Relaxed structures: LaAlO3

In LaAlO3, a fraction x of the La atoms was replaced by Lu. Every composition used one cell of 10 atoms with 2 of these sites, and the atoms and the lattice relaxed.

LaAlO3 (I4/mcm), relaxed in PBE (VASP):
{"group": "I4/mcm", "cell": {"a": 5.387, "c": 7.672}, "sites": [["Al", "4c", 0, 0, 0], ["La", "4b", 0, 0.5, 0.25], ["O", "4a", 0, 0, 0.25], ["O", "8h", 0.2171, 0.2829, 0]]}

LaLuAl2O6 (I-42m), unstable to distortion according to a learned potential, relaxed in PBE (VASP):
{"group": "I-42m", "cell": {"a": 5.305, "c": 7.581}, "sites": [["Al", "4d", 0, 0.5, 0.25], ["La", "2a", 0, 0, 0], ["Lu", "2b", 0, 0, 0.5], ["O", "4c", 0, 0.5, 0], ["O", "8i", 0.1959, 0.1959, 0.7349]]}

LuAlO3 (I4/mcm), unstable to distortion according to a learned potential, relaxed in PBE (VASP):
{"group": "I4/mcm", "cell": {"a": 5.223, "c": 7.425}, "sites": [["Al", "4c", 0, 0, 0], ["Lu", "4b", 0, 0.5, 0.25], ["O", "4a", 0, 0, 0.25], ["O", "8h", 0.1854, 0.3146, 0]]}
